Orthorhombic IrPtSi2 from first principles

The starting structure is that of PtSi (Pnma), with half of the Pt replaced by Ir in one ordered arrangement.

PBEsol: plane-wave DFT (GPAW), gave the structure
PET-OMat-S: machine-learned potential, relaxed for itself

Computing times, on virtual CPUs of a shared server
Method | k-points | One run
PBEsol (GPAW) | 11×6×7 | 2.3 min on 4 CPUs
PET-OMat-S | n/a | under 1 s on 1 CPU
One run is the wall time to compute the 8-atom cell from scratch, at fixed geometry with those k-points, plus any analysis of its bands, orbitals and charges, which differs between methods.

The density of states is a broadened average over interpolated bands, and can be 20% or more from the value at the Fermi level itself.

Orthorhombic, Pmc21 (No. 26), with a = 3.544 Å, b = 6.029 Å, c = 5.440 Å
Si 2b (1/2, 0.160, 0.182), 2a (0, 0.678, 0.324)
Ir 2a (0, 0.051, 0.499)
Pt 2b (1/2, 0.447, 0.496)

At 0 K, PET-OMat-S finds no imaginary vibration in a supercell of 64 atoms.

Property | PBEsol | PET-OMat-S
Formation energy (eV/atom) | −0.771 | −0.719
Volume per atom (Å³) | 14.53 | 14.90
Bulk modulus (GPa) | n/a | 196
Density of states at E_F (states/eV per atom) | 0.15 | n/a

It has no band gap in PBEsol, and the states at the Fermi level are mainly Ir d and Pt d.